Relaxed structures: MnFe9CoPt

One point defect at a time was put into MnFe9CoPt: Fe vacancy (site 1 of 6); Fe vacancy (site 3 of 6). The perfect cell has 24 atoms. Its lattice was held, and the atoms relaxed.

A neutral Fe vacancy (site 1 of 6) in MnFe9CoPt (P4mm), 24-atom cell, spin-polarized, relaxed in r2SCAN:
23
Lattice="-4.084 4.084 0 -4.084 -4.084 0 4.084 0 8.807" pbc="T T T"
Fe -6.126 0 0.089
Fe -2.042 0 0.089
Fe -4.084 2.042 0.105
Fe -4.084 -0.107 1.41
Fe 0 0.107 1.41
Co -2.039 -2.042 1.489
Co -2.045 2.042 1.489
Fe -6.126 0 2.834
Fe -2.042 0 2.834
Fe -4.084 2.042 2.834
Fe -4.084 -2.042 2.867
Mn -2.042 -2.042 4.352
Fe -4.084 -0.002 4.372
Fe 0 0.002 4.372
Mn -2.042 2.042 4.352
Fe 0 -2.042 5.849
Fe -2.042 0 5.857
Fe 2.042 0 5.857
Fe 0 2.042 5.886
Pt -2.023 -2.042 7.377
Fe 0 -0.089 7.43
Fe -4.084 0.089 7.43
Pt -2.061 2.042 7.377

A neutral Fe vacancy (site 1 of 6) in MnFe9CoPt (P4mm), 24-atom cell, spin-polarized, relaxed in PBEsol:
23
Lattice="-3.9964 3.9964 0 -3.9964 -3.9964 0 3.9964 0 8.5653" pbc="T T T"
Fe -5.995 0 0.11
Fe -1.998 0 0.11
Fe -3.996 1.998 0.1
Co -2.026 -1.998 1.453
Fe -3.996 -0.044 1.453
Fe 0 0.044 1.453
Co -1.97 1.998 1.453
Fe -3.996 1.998 2.831
Fe -3.996 -1.998 2.878
Fe -5.995 0 2.859
Fe -1.998 0 2.859
Mn -2 -1.998 4.243
Fe -3.996 -0.004 4.238
Fe 0 0.004 4.238
Mn -1.996 1.998 4.243
Fe 0 -1.998 5.566
Fe -1.998 0 5.6
Fe 1.998 0 5.6
Fe 0 1.998 5.657
Fe -3.996 0.043 7.124
Fe 0 -0.043 7.124
Pt -1.94 -1.998 7.177
Pt -2.056 1.998 7.177

A neutral Fe vacancy (site 3 of 6) in MnFe9CoPt (P4mm), 24-atom cell, spin-polarized, relaxed in r2SCAN:
23
Lattice="-4.084 4.084 0 -4.084 -4.084 0 4.084 0 8.807" pbc="T T T"
Fe -4.084 -2.042 0.101
Fe -6.126 0 0.116
Fe -2.042 0 0.116
Fe -4.084 2.042 0.118
Co -2.02 -2.042 1.482
Co -2.064 2.042 1.482
Fe -4.084 -0.087 1.559
Fe 0 0.087 1.559
Fe -6.126 0 2.828
Fe -2.042 0 2.828
Fe -4.084 2.042 2.904
Mn -2.287 -2.042 4.208
Mn -1.797 2.042 4.208
Fe -4.084 -0.013 4.379
Fe 0 0.013 4.379
Fe 0 -2.042 5.773
Fe -2.042 0 5.813
Fe 2.042 0 5.813
Fe 0 2.042 5.947
Pt -2.022 -2.042 7.357
Fe -4.084 0.012 7.394
Fe 0 -0.012 7.394
Pt -2.062 2.042 7.357

A neutral Fe vacancy (site 3 of 6) in MnFe9CoPt (P4mm), 24-atom cell, spin-polarized, relaxed in PBEsol:
23
Lattice="-3.9964 3.9964 0 -3.9964 -3.9964 0 3.9964 0 8.5653" pbc="T T T"
Fe -3.996 -1.998 0.101
Fe -5.995 0 0.128
Fe -1.998 0 0.128
Fe -3.996 1.998 0.157
Co -2.013 -1.998 1.502
Fe -3.996 -0.059 1.521
Fe 0 0.059 1.521
Co -1.983 1.998 1.502
Fe -5.995 0 2.881
Fe -1.998 0 2.881
Fe -3.996 1.998 2.87
Mn -2.016 -1.998 4.215
Fe -3.996 -0.046 4.213
Fe 0 0.046 4.213
Mn -1.98 1.998 4.215
Fe 0 -1.998 5.521
Fe -1.998 0 5.566
Fe 1.998 0 5.566
Fe 0 1.998 5.569
Pt -1.998 -1.998 7.129
Fe -3.996 -0.002 7.125
Fe 0 0.002 7.125
Pt -1.998 1.998 7.129
